Relaxed structures: CdGeP2

Films of CdGeP2 with (110) faces were cut to different thicknesses. Each has the bulk's composition, and bare surfaces. The in-plane lattice was held at the bulk's, and all atoms relaxed.

The (110) surface of CdGeP2 (I-42d), 4.0 Å film, relaxed in PBEsol (GPAW):
8
Lattice="6.7696 -0.0076 0 -1.9408 6.4854 0 0 0 15.2535" pbc="T T F"
P 4.598 4.253 6.096
P 2.076 0.836 6.695
Ge 4.905 6.2 7.176
Cd 2.67 3.283 7.364
Cd -0.715 3.287 7.889
Ge 1.52 6.203 8.077
P 5.461 0.832 8.559
P 1.213 4.257 9.157

The (110) surface of CdGeP2 (I-42d), 6.1 Å film, relaxed in PBEsol (GPAW):
12
Lattice="6.7696 -0.0076 0 -1.9408 6.4854 0 0 0 17.2751" pbc="T T F"
P 4.734 4.137 6.224
P 2.225 0.587 6.587
Cd 2.553 3.104 6.951
Ge -1.849 6.222 7.005
P 5.485 0.889 8.447
Ge 3.265 0.086 8.638
Cd 5.51 3.451 8.638
P 1.188 4.214 8.828
Ge 2.693 3.226 10.27
Cd -1.772 6.391 10.324
P 2.487 0.939 10.688
P 4.631 3.998 11.051

The (110) surface of CdGeP2 (I-42d), 8.1 Å film, relaxed in PBEsol (GPAW):
16
Lattice="6.7696 -0.0076 0 -1.9408 6.4854 0 0 0 19.2966" pbc="T T F"
P 4.779 4.199 6.156
P 2.231 0.607 6.583
Cd 2.676 3.108 6.986
Ge -1.807 6.212 7.12
Cd 5.682 3.42 8.458
Ge 3.291 0.059 8.588
P 5.516 0.858 8.582
P 1.302 4.202 8.784
P 2.273 0.959 10.513
Ge 2.321 3.301 10.709
P 4.546 4.1 10.715
Cd 6.652 0.177 10.839
Ge -0.837 2.97 12.177
Cd 1.706 6.351 12.311
P 1.261 3.85 12.714
P 5.749 0.956 13.14

The (110) surface of CdGeP2 (I-42d), 10.1 Å film, relaxed in PBEsol (GPAW):
20
Lattice="6.7696 -0.0076 0 -1.9408 6.4854 0 0 0 21.3182" pbc="T T F"
P 4.821 4.149 6.127
P 2.251 0.598 6.657
Cd 2.702 3.112 6.974
Ge -1.793 6.162 7.091
P 5.522 0.836 8.518
Cd 5.685 3.387 8.461
Ge 3.3 0.057 8.669
P 1.304 4.201 8.757
P 2.299 0.955 10.618
Cd 6.686 0.055 10.659
Ge 2.324 3.306 10.659
P 4.57 4.002 10.7
Ge 5.716 3.299 12.649
P 1.175 4.028 12.561
P 5.605 0.947 12.8
Cd 3.206 0.062 12.857
Ge -1.589 6.436 14.227
Cd 2.618 2.999 14.344
P 4.899 4.15 14.662
P 2.229 0.673 15.191
